Relaxed structures from a DFT study of interstitial H in HfO2 (Pca21)

They can include metastable forms and reference structures, such as a clean host or a free molecule. Learned potentials proposed many of the starting structures, and made any amorphous part.

A periodic cell (HHf32O64, charge +1), relaxed in r2SCAN:
97
Lattice="10.4923 0 0 5.2462 -10.0601 0 5.2462 0 -10.1175" pbc="T T T"
Hf 10.669 -8.873 -10.106
Hf 15.911 -8.883 -10.111
Hf 15.913 -3.844 -10.113
Hf 8.03 -1.163 -10.104
O 14.532 -9.859 -8.852
O 19.772 -9.861 -8.852
O 11.897 -5.206 -8.859
O 9.276 -4.803 -8.891
O 14.528 -4.829 -8.856
O 11.907 -0.181 -8.857
O 17.157 -5.207 -8.846
O 6.66 -0.164 -8.848
O 11.205 -7.867 -8.296
O 16.461 -7.876 -8.306
O 8.597 -7.182 -8.288
O 13.825 -7.19 -8.302
O 11.201 -2.855 -8.309
O 5.96 -2.843 -8.309
O 8.576 -2.157 -8.296
O 13.824 -2.161 -8.301
Hf 10.327 -6.139 -7.708
Hf 12.957 -8.873 -7.576
Hf 18.198 -8.875 -7.593
Hf 15.572 -6.191 -7.592
Hf 7.696 -3.841 -7.576
Hf 12.953 -3.836 -7.585
Hf 5.081 -1.164 -7.599
Hf 10.329 -1.157 -7.596
O 14.351 -9.862 -6.324
O 9.125 -9.824 -6.312
O 11.663 -5.261 -6.314
O 6.432 -5.202 -6.311
O 9.071 -4.886 -6.348
O 14.313 -4.84 -6.324
O 6.5 -0.232 -6.327
O 11.732 -0.181 -6.327
O 7.227 -7.869 -5.776
O 15.055 -7.204 -5.78
O 7.181 -2.872 -5.756
O 12.419 -2.867 -5.776
O 9.799 -2.175 -5.795
O 4.547 -2.149 -5.785
O 12.408 -7.903 -5.746
O 9.889 -7.165 -5.689
H 10.635 -6.598 -5.403
Hf 15.933 -8.887 -5.051
Hf 8.081 -1.183 -5.062
Hf 13.295 -1.169 -5.053
Hf 10.724 -9.03 -5.018
Hf 7.974 -6.152 -5.027
Hf 13.332 -6.214 -5.043
Hf 5.407 -3.828 -5.047
Hf 10.669 -3.836 -5.045
O 9.298 -9.894 -3.78
O 14.553 -9.871 -3.798
O 6.658 -5.195 -3.783
O 11.909 -5.235 -3.804
O 14.541 -4.85 -3.798
O 9.291 -4.849 -3.81
O 6.679 -0.203 -3.795
O 11.925 -0.178 -3.791
O 5.964 -7.869 -3.258
O 11.198 -7.897 -3.251
O 11.201 -2.854 -3.256
O 3.335 -2.186 -3.26
O 8.594 -2.17 -3.253
O 8.571 -7.188 -3.242
O 13.837 -7.204 -3.237
O 5.953 -2.854 -3.236
Hf 7.704 -8.872 -2.517
Hf 12.951 -8.878 -2.517
Hf 5.08 -6.198 -2.507
Hf 10.321 -6.21 -2.513
Hf 12.941 -3.859 -2.531
Hf 7.711 -3.835 -2.517
Hf 5.07 -1.186 -2.498
Hf 10.333 -1.164 -2.516
O 9.072 -9.866 -1.257
O 14.329 -9.859 -1.265
O 6.463 -5.203 -1.264
O 11.702 -5.212 -1.262
O 3.829 -4.835 -1.277
O 9.084 -4.834 -1.269
O 1.208 -0.173 -1.26
O 6.456 -0.177 -1.266
O 7.16 -7.871 -0.719
O 12.413 -7.879 -0.72
O 4.545 -7.179 -0.693
O 9.786 -7.197 -0.714
O 1.916 -2.845 -0.729
O 7.166 -2.837 -0.724
O 4.533 -2.157 -0.712
O 9.789 -2.161 -0.714
Hf 8.052 -6.194 0
Hf 13.272 -6.188 -0.005
Hf 5.426 -3.827 -0.019
Hf 8.047 -1.157 -0.001

A periodic cell (HHf32O64, charge -1), relaxed in r2SCAN:
97
Lattice="10.4923 0 0 5.2462 -10.0601 0 5.2462 0 -10.1175" pbc="T T T"
Hf 15.892 -3.863 -10.093
Hf 10.668 -3.829 -10.104
Hf 13.207 -6.287 -10.04
O 14.524 -9.893 -8.892
O 19.783 -9.825 -8.885
O 17.176 -5.208 -8.854
O 11.957 -5.09 -8.856
O 9.311 -4.855 -8.858
O 11.916 -0.175 -8.868
O 6.627 -0.149 -8.868
O 14.553 -4.864 -8.834
O 11.377 -7.58 -8.7
O 16.467 -7.884 -8.324
O 8.612 -7.219 -8.327
O 13.843 -7.241 -8.264
O 5.954 -2.841 -8.29
O 11.206 -2.809 -8.308
O 8.566 -2.18 -8.323
O 13.845 -2.149 -8.329
Hf 18.196 -8.892 -7.597
Hf 10.333 -6.202 -7.607
Hf 15.569 -6.218 -7.581
Hf 7.694 -3.849 -7.574
Hf 12.977 -3.819 -7.586
Hf 5.095 -1.107 -7.584
Hf 10.302 -1.147 -7.599
Hf 12.798 -8.876 -7.528
H 10.863 -8.845 -7.084
O 9.028 -9.952 -6.332
O 14.323 -9.855 -6.35
O 6.459 -5.247 -6.329
O 11.714 -5.245 -6.333
O 9.094 -4.84 -6.334
O 14.329 -4.843 -6.323
O 11.69 -0.198 -6.346
O 6.581 -0.455 -6.244
O 7.167 -7.902 -5.795
O 9.776 -7.189 -5.8
O 15.043 -7.193 -5.77
O 12.403 -2.884 -5.777
O 4.535 -2.208 -5.785
O 9.797 -2.186 -5.792
O 12.442 -7.909 -5.733
O 7.211 -2.958 -5.72
Hf 10.681 -8.933 -5.177
Hf 15.893 -8.901 -5.084
Hf 8.049 -6.211 -5.069
Hf 13.297 -6.187 -5.051
Hf 5.431 -3.865 -5.056
Hf 10.66 -3.886 -5.063
Hf 13.276 -1.212 -5.053
Hf 8.074 -1.216 -5.042
O 9.293 -9.891 -3.844
O 14.531 -9.899 -3.814
O 6.664 -5.242 -3.784
O 11.911 -5.216 -3.797
O 9.288 -4.857 -3.787
O 14.531 -4.849 -3.796
O 6.662 -0.187 -3.79
O 11.894 -0.211 -3.825
O 5.936 -7.904 -3.291
O 11.184 -7.881 -3.273
O 8.576 -7.222 -3.29
O 13.815 -7.211 -3.274
O 11.193 -2.862 -3.265
O 5.942 -2.868 -3.246
O 3.322 -2.183 -3.243
O 8.576 -2.205 -3.219
Hf 7.705 -8.907 -2.599
Hf 12.914 -8.875 -2.549
Hf 5.073 -6.217 -2.545
Hf 10.293 -6.233 -2.509
Hf 7.689 -3.888 -2.503
Hf 12.927 -3.86 -2.517
Hf 5.08 -1.165 -2.55
Hf 10.312 -1.189 -2.535
O 9.066 -9.878 -1.305
O 14.309 -9.883 -1.296
O 11.664 -5.214 -1.262
O 3.799 -4.845 -1.266
O 1.208 -0.204 -1.291
O 6.438 -0.181 -1.27
O 6.398 -5.216 -1.248
O 9.016 -4.882 -1.233
O 7.165 -7.888 -0.877
O 4.491 -7.225 -0.796
O 12.385 -7.873 -0.743
O 9.757 -7.22 -0.703
O 1.905 -2.857 -0.718
O 7.152 -2.836 -0.732
O 4.526 -2.163 -0.73
O 9.785 -2.181 -0.721
Hf 5.429 -8.865 -0.074
Hf 10.647 -8.893 -0.003
Hf 13.282 -6.205 -0.008
Hf 2.792 -1.166 -0.01
Hf 8.044 -1.163 -0.012

A periodic cell (HHf32O64, atomic moments summing to 0.7 μB), relaxed in r2SCAN:
97
Lattice="10.4923 0 0 5.2462 -10.0601 0 5.2462 0 -10.1175" pbc="T T T"
Hf 15.905 -3.859 -10.115
Hf 8.043 -1.18 -10.109
O 14.549 -9.894 -8.855
O 19.782 -9.837 -8.876
O 11.884 -5.227 -8.856
O 17.131 -5.217 -8.863
O 14.515 -4.856 -8.859
O 9.248 -4.793 -8.871
O 11.92 -0.187 -8.857
O 6.662 -0.136 -8.868
O 11.131 -7.828 -8.356
O 16.44 -7.894 -8.313
O 8.558 -7.172 -8.304
O 13.791 -7.237 -8.32
O 11.2 -2.87 -8.317
O 5.951 -2.836 -8.314
O 8.564 -2.156 -8.287
O 13.829 -2.165 -8.317
Hf 18.187 -8.878 -7.585
H 10.749 -8.5 -7.616
Hf 15.554 -6.215 -7.589
Hf 10.268 -6.072 -7.578
Hf 12.956 -3.851 -7.595
Hf 7.659 -3.836 -7.59
Hf 10.339 -1.186 -7.587
Hf 5.088 -1.12 -7.572
Hf 12.987 -8.938 -7.535
O 9.046 -9.921 -6.325
O 14.361 -9.887 -6.322
O 6.444 -5.241 -6.339
O 11.697 -5.215 -6.324
O 14.315 -4.862 -6.333
O 9.075 -4.826 -6.336
O 6.564 -0.37 -6.27
O 11.704 -0.195 -6.332
O 7.162 -7.9 -5.774
O 12.441 -7.918 -5.789
O 9.777 -7.193 -5.82
O 15.033 -7.221 -5.791
O 12.413 -2.869 -5.791
O 4.545 -2.196 -5.782
O 9.804 -2.186 -5.777
O 7.19 -2.93 -5.738
Hf 10.683 -8.927 -5.152
Hf 15.915 -8.903 -5.055
Hf 8.048 -6.219 -5.064
Hf 13.287 -6.219 -5.057
Hf 5.42 -3.87 -5.056
Hf 13.289 -1.197 -5.053
Hf 10.675 -3.859 -5.042
Hf 8.058 -1.214 -5.042
O 9.287 -9.881 -3.812
O 14.53 -9.894 -3.803
O 6.662 -5.242 -3.799
O 11.919 -5.222 -3.798
O 9.291 -4.86 -3.804
O 14.532 -4.86 -3.802
O 6.661 -0.204 -3.788
O 11.907 -0.202 -3.806
O 11.208 -7.881 -3.293
O 8.575 -7.213 -3.261
O 13.83 -7.22 -3.266
O 11.209 -2.867 -3.252
O 5.951 -7.911 -3.24
O 5.949 -2.876 -3.239
O 3.335 -2.187 -3.247
O 8.585 -2.202 -3.23
Hf 7.716 -8.904 -2.551
Hf 12.922 -8.89 -2.549
Hf 5.075 -6.217 -2.536
Hf 10.327 -6.224 -2.538
Hf 7.695 -3.882 -2.531
Hf 12.952 -3.868 -2.523
Hf 5.08 -1.172 -2.542
Hf 10.32 -1.192 -2.541
O 9.076 -9.878 -1.268
O 14.328 -9.876 -1.286
O 6.453 -5.23 -1.27
O 11.695 -5.222 -1.272
O 3.833 -4.855 -1.273
O 9.075 -4.851 -1.269
O 1.218 -0.216 -1.289
O 6.453 -0.194 -1.266
O 7.149 -7.899 -0.732
O 12.398 -7.887 -0.736
O 4.523 -7.211 -0.737
O 9.778 -7.216 -0.73
O 1.922 -2.869 -0.712
O 7.167 -2.864 -0.719
O 4.539 -2.172 -0.719
O 9.794 -2.168 -0.719
Hf 5.4 -8.919 -0.094
Hf 10.662 -8.899 -0.001
Hf 8.034 -6.221 -0.003
Hf 13.273 -6.208 -0.003
Hf 5.422 -3.852 -0.019
Hf 8.045 -1.18 0

A periodic cell (HHf32O64, charge +1), relaxed in r2SCAN:
97
Lattice="10.4923 0 0 5.2462 -10.0601 0 5.2462 0 -10.1175" pbc="T T T"
Hf 10.679 -8.875 -10.101
Hf 15.89 -8.904 -10.101
Hf 13.273 -6.208 -10.093
Hf 18.476 -6.244 -10.082
Hf 15.891 -3.858 -10.088
Hf 8.035 -1.183 -10.095
Hf 10.546 -3.982 -10.032
Hf 13.376 -1.062 -10.046
O 14.53 -9.9 -8.841
O 19.791 -9.872 -8.829
O 11.871 -5.232 -8.843
O 17.123 -5.222 -8.832
O 9.235 -4.896 -8.802
O 14.502 -4.845 -8.835
O 6.671 -0.195 -8.844
O 11.906 -0.187 -8.832
O 11.182 -7.903 -8.281
O 16.417 -7.888 -8.303
O 8.546 -7.229 -8.28
O 13.797 -7.213 -8.299
O 5.932 -2.862 -8.286
O 11.164 -2.888 -8.291
O 8.567 -2.214 -8.317
O 13.809 -2.175 -8.29
Hf 12.934 -8.897 -7.564
Hf 15.535 -6.212 -7.566
Hf 12.914 -3.859 -7.567
Hf 10.301 -1.2 -7.564
Hf 18.149 -8.883 -7.541
Hf 10.295 -6.246 -7.535
Hf 7.658 -3.868 -7.548
Hf 5.069 -1.188 -7.544
O 9.047 -9.885 -6.315
O 14.295 -9.891 -6.308
O 6.415 -5.226 -6.302
O 11.673 -5.228 -6.307
O 9.045 -4.857 -6.296
O 14.291 -4.845 -6.298
O 6.435 -0.194 -6.31
O 11.662 -0.197 -6.304
O 7.122 -7.898 -5.754
O 12.378 -7.892 -5.761
O 9.75 -7.217 -5.754
O 14.995 -7.215 -5.766
O 7.126 -2.867 -5.756
O 12.374 -2.861 -5.772
O 9.751 -2.191 -5.767
O 4.514 -2.173 -5.745
Hf 10.641 -8.894 -5.05
Hf 13.243 -1.177 -5.05
Hf 15.866 -8.897 -5.035
Hf 8.004 -6.218 -5.04
Hf 13.258 -6.211 -5.034
Hf 5.377 -3.865 -5.028
Hf 10.637 -3.869 -5.041
Hf 8.017 -1.19 -5.035
O 9.23 -9.854 -3.801
O 14.49 -9.888 -3.777
O 6.628 -5.232 -3.785
O 11.874 -5.228 -3.776
O 9.247 -4.846 -3.776
O 14.5 -4.848 -3.758
O 6.613 -0.197 -3.791
O 11.868 -0.196 -3.78
O 5.918 -7.897 -3.226
O 11.169 -7.9 -3.23
O 8.541 -7.199 -3.225
O 13.795 -7.214 -3.224
O 5.942 -2.855 -3.22
O 11.174 -2.865 -3.232
O 3.301 -2.175 -3.237
O 8.553 -2.185 -3.227
Hf 7.683 -3.897 -2.571
Hf 5.019 -1.147 -2.579
Hf 7.667 -8.893 -2.517
Hf 12.914 -8.901 -2.523
Hf 5.039 -6.218 -2.495
Hf 10.292 -6.218 -2.508
Hf 12.909 -3.866 -2.506
Hf 10.306 -1.18 -2.512
O 9.073 -9.896 -1.262
O 1.204 -0.197 -1.251
O 6.459 -0.235 -1.254
O 14.344 -9.829 -1.248
O 6.415 -5.177 -1.248
O 11.655 -5.224 -1.244
O 3.771 -4.866 -1.219
O 9.024 -4.82 -1.241
H 6.302 -2.226 -0.845
O 7.144 -7.879 -0.716
O 12.387 -7.92 -0.71
O 4.528 -7.187 -0.675
O 9.766 -7.209 -0.704
O 1.908 -2.861 -0.701
O 7.115 -2.783 -0.686
O 4.612 -2.208 -0.722
O 9.755 -2.168 -0.696

A periodic cell (HHf64O128, charge +1), relaxed in r2SCAN:
193
Lattice="0 10.0601 10.1175 0 10.0601 -10.1175 -10.4923 10.0601 0" pbc="T T T"
O -1.207 10.246 -8.846
O -3.824 14.897 -8.837
O -6.448 15.271 -8.847
O -9.076 19.939 -8.846
O -1.894 12.925 -8.28
O -7.161 17.943 -8.299
Hf -0.166 8.872 -7.593
Hf -2.787 11.227 -7.59
Hf -5.416 13.908 -7.578
Hf -8.037 16.254 -7.579
O -1.37 10.281 -6.304
O -4.053 14.903 -6.301
O -6.662 15.267 -6.319
O -9.245 19.878 -6.321
O -0.695 7.896 -5.771
O -3.264 12.241 -5.772
O -5.931 12.907 -5.769
O -8.563 17.241 -5.762
O -3.321 17.247 -5.761
O -5.941 17.941 -5.782
O -0.608 12.944 -5.686
O -8.586 22.269 -5.744
H -10.362 23.564 -5.373
Hf -10.315 16.256 -5.051
Hf -7.663 18.919 -5.058
Hf -2.442 8.878 -5.044
Hf -5.058 11.227 -5.045
Hf -7.69 13.905 -5.048
Hf -2.52 13.955 -5.018
Hf -5.084 16.267 -5.04
Hf -10.263 21.14 -5.015
O -1.198 5.205 -3.796
O -3.816 9.874 -3.788
O -6.438 10.238 -3.796
O -1.191 10.218 -3.772
O -9.072 14.893 -3.795
O -3.834 14.913 -3.777
O -6.449 15.267 -3.787
O -1.202 15.258 -3.803
O -9.068 19.906 -3.79
O -3.822 19.926 -3.79
O -6.449 20.296 -3.788
O -9.078 24.936 -3.799
O -4.53 12.239 -3.254
O -7.15 17.933 -3.251
O -1.916 7.871 -3.246
O -7.159 12.908 -3.239
O -1.922 12.916 -3.239
O -9.786 17.25 -3.234
O -4.535 17.265 -3.239
O -1.907 17.937 -3.244
O -9.785 22.272 -3.249
O -7.149 22.967 -3.238
Hf -0.166 3.85 -2.519
Hf -2.793 6.195 -2.522
Hf -5.417 8.877 -2.516
Hf -0.177 8.856 -2.493
Hf -8.039 11.225 -2.52
Hf -2.79 11.235 -2.511
Hf -5.422 13.908 -2.513
Hf -0.174 13.894 -2.501
Hf -8.035 16.253 -2.529
Hf -2.793 16.276 -2.502
Hf -5.413 18.944 -2.512
Hf -8.032 21.295 -2.508
O -1.413 5.211 -1.274
O -4.042 9.871 -1.259
O -6.662 10.239 -1.263
O -1.42 10.239 -1.253
O -9.276 14.9 -1.264
O -4.041 14.902 -1.256
O -6.661 15.27 -1.26
O -1.412 15.269 -1.264
O -9.283 19.929 -1.262
O -4.033 19.93 -1.259
O -6.659 20.304 -1.258
O -9.282 24.956 -1.264
O -0.699 2.866 -0.689
O -3.328 7.2 -0.714
O -5.949 7.882 -0.709
O -0.712 7.885 -0.708
O -8.574 12.229 -0.715
O -3.334 12.232 -0.715
O -5.954 12.911 -0.713
O -0.707 12.906 -0.709
O -8.573 17.267 -0.722
O -3.325 17.262 -0.71
O -5.95 17.942 -0.711
O -0.705 17.939 -0.713
O -8.572 22.291 -0.717
O -3.321 22.288 -0.709
O -5.945 22.971 -0.707
O -8.573 27.319 -0.722
Hf -2.461 3.859 -0.004
Hf -5.071 6.202 0.014
Hf -7.696 8.879 0.009
Hf -2.46 8.885 0.017
Hf -10.314 11.232 0.01
Hf -5.074 11.228 0.011
Hf -7.688 13.904 0.004
Hf -2.452 13.912 0.012
Hf -10.309 16.275 -0.019
Hf -5.074 16.262 0.014
Hf -7.688 18.946 0.009
Hf -2.447 18.945 0.009
Hf -10.317 21.287 0.013
Hf -5.068 21.286 0.013
Hf -7.691 23.972 0.011
Hf -10.313 26.315 0.006
O -1.215 5.243 1.232
O -3.833 9.873 1.27
O -6.456 10.247 1.268
O -1.203 10.242 1.271
O -9.084 14.901 1.26
O -3.83 14.898 1.271
O -6.456 15.272 1.268
O -1.205 15.274 1.267
O -9.073 19.926 1.268
O -3.826 19.926 1.268
O -6.446 20.297 1.271
O -9.071 24.958 1.266
O -4.537 7.201 1.819
O -1.919 7.885 1.821
O -9.783 12.239 1.823
O -4.539 12.23 1.817
O -7.164 12.915 1.82
O -1.916 12.912 1.816
O -9.783 17.251 1.813
O -4.535 17.258 1.818
O -7.159 17.938 1.818
O -1.911 17.947 1.823
O -9.779 22.286 1.817
O -4.521 22.289 1.821
O -7.152 22.968 1.817
O -9.779 27.32 1.811
Hf -0.161 3.91 2.413
Hf -2.799 6.208 2.546
Hf -5.415 8.892 2.529
Hf -0.17 8.881 2.535
Hf -8.035 11.235 2.542
Hf -2.79 11.232 2.543
Hf -5.414 13.913 2.538
Hf -0.169 13.909 2.537
Hf -8.031 16.27 2.541
Hf -2.793 16.258 2.542
Hf -5.407 18.942 2.54
Hf -8.034 21.286 2.542
O -1.424 5.16 3.777
O -4.031 9.861 3.8
O -6.648 10.246 3.796
O -1.408 10.239 3.798
O -9.321 14.854 3.805
O -4.04 14.901 3.8
O -6.666 15.266 3.799
O -1.412 15.273 3.797
O -9.278 19.919 3.799
O -4.013 19.938 3.797
O -6.649 20.298 3.799
O -9.284 24.953 3.796
O -0.708 7.871 4.334
O -3.325 12.226 4.348
O -5.946 12.904 4.343
O -0.702 12.907 4.345
O -8.569 17.242 4.345
O -3.322 17.263 4.349
O -5.946 17.94 4.342
O -8.566 22.282 4.347
Hf -2.445 8.882 5.068
Hf -5.065 11.221 5.072
Hf -7.658 13.898 5.076
Hf -2.444 13.91 5.071
Hf -10.319 16.281 5.075
Hf -5.067 16.261 5.072
Hf -7.687 18.94 5.07
Hf -10.313 21.285 5.069
O -1.2 10.236 6.328
O -3.825 14.896 6.331
O -6.446 15.262 6.327
O -9.067 19.923 6.33
O -4.532 12.225 6.877
O -1.91 12.91 6.88
O -9.783 17.25 6.869
O -4.538 17.258 6.875
O -7.158 17.933 6.871
O -9.784 22.284 6.878
Hf -0.164 8.882 7.599
Hf -2.789 11.227 7.599
Hf -5.407 13.906 7.605
Hf -8.039 16.25 7.596
O -1.407 10.244 8.858
O -4.035 14.896 8.865
O -6.657 15.27 8.856
O -9.284 19.928 8.86

A periodic cell (HHf64O128, charge -1), relaxed in r2SCAN:
193
Lattice="0 10.0601 10.1175 0 10.0601 -10.1175 -10.4923 10.0601 0" pbc="T T T"
O -1.205 10.292 -8.869
O -3.818 14.908 -8.851
O -6.448 15.279 -8.849
O -9.117 19.982 -8.849
O -1.88 12.902 -8.307
O -7.174 17.947 -8.302
Hf -0.163 8.944 -7.567
Hf -2.793 11.23 -7.584
Hf -5.416 13.919 -7.585
Hf -8.046 16.273 -7.563
H -10.127 21.372 -7.069
O -1.465 10.182 -6.315
O -4.036 14.9 -6.322
O -6.65 15.265 -6.324
O -9.162 19.678 -6.239
O -0.709 7.862 -5.765
O -3.324 12.233 -5.775
O -5.952 12.909 -5.794
O -0.711 12.952 -5.759
O -3.329 17.259 -5.772
O -5.942 17.938 -5.783
O -8.524 17.167 -5.709
O -8.529 22.273 -5.702
Hf -10.301 21.257 -5.15
Hf -5.073 11.241 -5.054
Hf -7.697 13.917 -5.057
Hf -2.442 13.92 -5.05
Hf -2.459 8.864 -5.034
Hf -10.309 16.265 -5.047
Hf -5.072 16.253 -5.045
Hf -7.666 18.914 -5.034
O -1.212 5.215 -3.796
O -3.835 9.874 -3.793
O -6.449 10.232 -3.812
O -1.207 10.248 -3.815
O -9.076 14.882 -3.778
O -3.833 14.905 -3.787
O -6.454 15.27 -3.779
O -1.205 15.279 -3.792
O -9.076 19.935 -3.778
O -3.83 19.937 -3.794
O -6.45 20.295 -3.792
O -9.071 24.976 -3.788
O -7.151 12.894 -3.286
O -9.789 22.307 -3.258
O -1.921 7.886 -3.23
O -4.549 12.235 -3.241
O -1.93 12.928 -3.235
O -9.794 17.257 -3.235
O -4.542 17.267 -3.247
O -7.159 17.928 -3.203
O -1.925 17.943 -3.247
O -7.161 22.986 -3.228
Hf -8.039 11.22 -2.572
Hf -0.177 3.853 -2.537
Hf -2.799 6.201 -2.521
Hf -5.422 8.887 -2.523
Hf -0.166 8.902 -2.54
Hf -2.794 11.238 -2.533
Hf -5.449 13.905 -2.493
Hf -0.171 13.907 -2.529
Hf -8.051 16.242 -2.497
Hf -2.804 16.263 -2.516
Hf -5.422 18.942 -2.512
Hf -8.066 21.303 -2.537
O -1.434 5.224 -1.26
O -4.042 9.873 -1.265
O -6.67 10.24 -1.287
O -1.419 10.257 -1.274
O -4.062 14.908 -1.259
O -1.429 15.28 -1.26
O -9.293 19.943 -1.261
O -4.046 19.937 -1.261
O -6.669 20.313 -1.266
O -9.296 24.972 -1.258
O -9.333 14.902 -1.242
O -6.713 15.238 -1.229
O -8.571 12.233 -0.86
O -0.756 2.834 -0.794
O -3.337 7.21 -0.718
O -5.965 7.887 -0.719
O -0.709 7.904 -0.715
O -3.337 12.239 -0.725
O -5.979 12.904 -0.69
O -0.708 12.922 -0.716
O -8.584 17.282 -0.719
O -3.338 17.267 -0.712
O -5.953 17.944 -0.703
O -0.709 17.947 -0.72
O -8.58 22.304 -0.719
O -3.34 22.301 -0.722
O -5.954 22.984 -0.708
O -8.577 27.332 -0.707
Hf -10.312 11.258 -0.056
Hf -2.447 3.856 0
Hf -5.078 6.214 0.012
Hf -7.699 8.906 0.016
Hf -2.45 8.893 -0.004
Hf -5.087 11.229 0.007
Hf -2.456 13.917 0.002
Hf -5.097 16.247 0.02
Hf -10.315 16.289 0.015
Hf -2.447 18.945 0.006
Hf -7.7 18.957 -0.002
Hf -10.321 21.302 0.003
Hf -5.076 21.299 0.001
Hf -7.701 23.984 0.008
Hf -10.318 26.339 0.019
Hf -7.779 13.836 0.094
O -6.458 10.227 1.239
O -1.187 5.205 1.267
O -3.829 9.874 1.264
O -1.21 10.253 1.259
O -3.819 14.909 1.267
O -9.038 15.028 1.271
O -6.438 15.257 1.292
O -1.203 15.284 1.265
O -9.073 19.948 1.259
O -3.829 19.935 1.266
O -6.449 20.316 1.263
O -9.073 24.977 1.271
O -9.611 12.543 1.431
O -4.546 7.21 1.813
O -1.92 7.886 1.805
O -4.536 12.231 1.808
O -1.919 12.917 1.804
O -9.786 17.302 1.827
O -4.539 17.266 1.816
O -7.159 17.96 1.805
O -1.904 17.962 1.808
O -9.787 22.301 1.81
O -4.524 22.3 1.807
O -7.161 22.98 1.808
O -9.783 27.348 1.832
O -7.149 12.889 1.877
Hf -0.164 3.857 2.529
Hf -2.8 6.214 2.54
Hf -5.435 8.909 2.529
Hf -0.179 8.898 2.535
Hf -2.8 11.236 2.531
Hf -5.417 13.904 2.547
Hf -0.176 13.921 2.532
Hf -8.021 16.291 2.547
Hf -2.786 16.276 2.53
Hf -5.415 18.954 2.53
Hf -8.041 21.299 2.532
Hf -8.184 11.251 2.615
O -1.412 5.239 3.791
O -4.036 9.867 3.793
O -1.424 10.248 3.79
O -6.648 10.27 3.784
O -9.274 14.889 3.797
O -4.035 14.906 3.794
O -6.655 15.29 3.812
O -1.419 15.272 3.788
O -9.287 19.935 3.784
O -4.057 19.939 3.796
O -6.668 20.305 3.787
O -9.29 24.938 3.796
O -0.706 7.894 4.348
O -3.337 12.234 4.332
O -0.717 12.911 4.325
O -3.337 17.258 4.337
O -5.958 17.94 4.331
O -8.574 22.289 4.337
O -5.932 12.943 4.379
O -8.581 17.262 4.354
Hf -2.457 8.887 5.064
Hf -5.086 11.228 5.056
Hf -7.682 13.935 5.086
Hf -2.456 13.918 5.053
Hf -10.324 16.26 5.062
Hf -5.075 16.259 5.061
Hf -7.695 18.944 5.056
Hf -10.329 21.295 5.05
O -1.211 10.244 6.314
O -3.834 14.903 6.325
O -6.452 15.282 6.334
O -9.088 19.917 6.304
O -1.929 12.913 6.841
O -9.798 22.288 6.833
O -4.548 12.23 6.877
O -9.794 17.261 6.875
O -4.541 17.268 6.865
O -7.167 17.946 6.866
Hf -0.182 8.881 7.584
Hf -2.8 11.241 7.588
Hf -5.419 13.913 7.599
Hf -8.048 16.274 7.606
O -1.427 10.235 8.835
O -9.286 19.921 8.84
O -4.047 14.908 8.859
O -6.669 15.281 8.858
